Crystal record: Li8Se3S (Pm-3m)

Li8Se3S was modelled from Li2S (Fm-3m) by replacing 75% of the S by Se in an ordered pattern.

How was it computed?
The geometry is from PBE (VASP, 520 eV cutoff) under symmetry constraints. Single-point runs followed with G0W0@PBEsol (VASP). Values from the machine-learned potential MACE-MPA-0 follow a separate relaxation.

Computing times, on virtual CPUs of a shared server
Method | k-points | One run
PBE (VASP) | 4×4×4 | 39 s on 1 CPU
G0W0@PBEsol (VASP) | 2×2×2 | 6.9 min on 6 CPUs
MACE-MPA-0 | n/a | under 1 s on 1 CPU
One run is the wall time to compute the 12-atom cell from scratch, at fixed geometry with those k-points, plus any analysis of its bands, orbitals and charges, which differs between methods.

The G0W0@PBEsol gap is rough, as its k-mesh is coarse. The formation energy's elemental references include the S8 molecule.

Where are the atoms?
The crystal is cubic, Pm-3m (No. 221), with a = 5.930 Å. Its sites are Li 8g (0.255, 0.255, 0.255); Se 3d (0, 0, 1/2); S 1b (1/2, 1/2, 1/2).

What is known of its stability?
At 0 K, PBE finds no imaginary vibration at the zone centre. Its PBE energy of mixing from Li2S and Li2Se in the Fm-3m structure is +5 meV/atom.

What does the calculation predict?
Band gap (eV): PBE gives 2.97, G0W0@PBEsol gives 4.37
Formation energy (eV/atom): PBE gives −1.290, MACE-MPA-0 gives −1.282
Volume per atom (Å³): PBE gives 17.37, MACE-MPA-0 gives 17.74
Mean static permittivity: PBE gives 8.1
Bulk modulus (GPa): PBE gives 35, MACE-MPA-0 gives 34
Harmonic-mean electron mass (m_e): PBE gives 0.381
Harmonic-mean hole mass (m_e): PBE gives 0.61
Mean electronic permittivity: PBE gives 4.24
Shear modulus (GPa): PBE gives 28, MACE-MPA-0 gives 28
Debye temperature from elasticity (K): PBE gives 416, MACE-MPA-0 gives 415

In PBE the gap is direct in this ordered cell; the valence edge is mainly Se p; the conduction edge is mainly Li p and Se s.